Relaxed structures: CsLaTe2

In CsLaTe2, every La atom was replaced by Sc or Y. Each began in the structure of CsLaTe2, and the atoms and the lattice relaxed within its symmetry.

CsLaTe2 (P63/mmc), relaxed in LDA (Quantum ESPRESSO):
{"group": "P6_3/mmc", "cell": {"a": 4.629, "c": 17.251}, "sites": [["Cs", "2c", "1/3", "2/3", 0.25], ["La", "2a", 0, 0, 0], ["Te", "4f", "1/3", "2/3", 0.6007]]}

CsScTe2 (P63/mmc), relaxed in LDA (Quantum ESPRESSO):
{"group": "P6_3/mmc", "cell": {"a": 4.218, "c": 17.135}, "sites": [["Cs", "2c", "1/3", "2/3", 0.25], ["Sc", "2a", 0, 0, 0], ["Te", "4f", "1/3", "2/3", 0.5923]]}

CsScTe2 (P63/mmc), relaxed in rSCAN (GPAW):
{"group": "P6_3/mmc", "cell": {"a": 4.35, "c": 17.638}, "sites": [["Cs", "2c", "1/3", "2/3", 0.25], ["Sc", "2a", 0, 0, 0], ["Te", "4f", "1/3", "2/3", 0.5903]]}

CsYTe2 (P63/mmc), relaxed in PBEsol (VASP) (doubtful: two programs disagree under PBEsol):
{"group": "P6_3/mmc", "cell": {"a": 4.463, "c": 17.515}, "sites": [["Cs", "2c", "1/3", "2/3", 0.25], ["Te", "4f", "1/3", "2/3", 0.5963], ["Y", "2a", 0, 0, 0]]}

CsYTe2 (P63/mmc), relaxed in LDA (Quantum ESPRESSO):
{"group": "P6_3/mmc", "cell": {"a": 4.403, "c": 17.268}, "sites": [["Cs", "2c", "1/3", "2/3", 0.25], ["Te", "4f", "1/3", "2/3", 0.5974], ["Y", "2a", 0, 0, 0]]}

CsYTe2 (P63/mmc), held on the lattice of CsLaTe2, relaxed in r2SCAN (VASP):
{"group": "P6_3/mmc", "cell": {"a": 4.762, "c": 17.854}, "sites": [["Cs", "2c", "1/3", "2/3", 0.25], ["Te", "4f", "1/3", "2/3", 0.5912], ["Y", "2a", 0, 0, 0]]}

CsYTe2 (P63/mmc), held on the lattice of CsLaTe2, relaxed in PBEsol (VASP):
{"group": "P6_3/mmc", "cell": {"a": 4.684, "c": 17.507}, "sites": [["Cs", "2c", "1/3", "2/3", 0.25], ["Te", "4f", "1/3", "2/3", 0.5922], ["Y", "2a", 0, 0, 0]]}

CsYTe2 (P63/mmc), held on the lattice of CsLaTe2, relaxed in LDA (Quantum ESPRESSO):
{"group": "P6_3/mmc", "cell": {"a": 4.629, "c": 17.251}, "sites": [["Cs", "2c", "1/3", "2/3", 0.25], ["Te", "4f", "1/3", "2/3", 0.5933], ["Y", "2a", 0, 0, 0]]}

CsYTe2 (P63/mmc), held on the lattice of CsLaTe2, relaxed in rSCAN (GPAW):
{"group": "P6_3/mmc", "cell": {"a": 4.763, "c": 17.833}, "sites": [["Cs", "2c", "1/3", "2/3", 0.25], ["Te", "4f", "1/3", "2/3", 0.591], ["Y", "2a", 0, 0, 0]]}
